Relaxed structures: VSn2S6

Biaxial strain was applied to a sheet of VSn2S6 in its plane. Positive strain is tensile. Only the atoms relaxed in the strained cells.

A sheet of VSn2S6, spin-polarized, unstable to distortion according to a learned potential, relaxed in PBEsol (GPAW):
9
Lattice="9.5271 -0.0004 0 -0.6421 3.4387 0 0 0 15.9681" pbc="T T F"
S 5.09 0.95 6.476
S 1.566 2.072 6.588
S 7.987 3.271 6.6
Sn 5.847 2.871 7.944
Sn 3.038 0.567 8.024
V -0.321 1.719 7.984
S 0.898 0.168 9.368
S 7.319 1.367 9.38
S 3.795 2.488 9.492

A sheet of VSn2S6, -1% biaxial strain in its plane, spin-polarized, relaxed in PBEsol (GPAW):
9
Lattice="9.4319 -0.0004 0 -0.6357 3.4045 0 0 0 15.9681" pbc="T T F"
S 5.043 0.942 6.464
S 1.551 2.051 6.566
S 7.905 3.238 6.588
Sn 3.008 0.562 8.014
V -0.318 1.702 7.984
Sn 5.788 2.842 7.954
S 0.891 0.166 9.38
S 7.245 1.353 9.403
S 3.753 2.462 9.504

A sheet of VSn2S6, +1% biaxial strain in its plane, spin-polarized, relaxed in PBEsol (GPAW):
9
Lattice="9.6224 -0.0004 0 -0.6486 3.4733 0 0 0 15.9681" pbc="T T F"
S 5.138 0.959 6.489
S 1.579 2.092 6.611
S 8.069 3.304 6.612
Sn 5.907 2.9 7.934
Sn 3.067 0.573 8.034
V -0.324 1.737 7.984
S 0.905 0.169 9.356
S 7.394 1.381 9.358
S 3.836 2.514 9.479

A sheet of VSn2S6, +2% biaxial strain in its plane, spin-polarized, relaxed in PBEsol (GPAW):
9
Lattice="9.7177 -0.0004 0 -0.655 3.5077 0 0 0 15.9681" pbc="T T F"
S 5.187 0.969 6.503
S 1.593 2.112 6.632
S 8.15 3.337 6.625
Sn 5.967 2.929 7.927
Sn 3.095 0.578 8.042
V -0.327 1.754 7.984
S 0.913 0.17 9.343
S 7.47 1.395 9.336
S 3.876 2.539 9.466
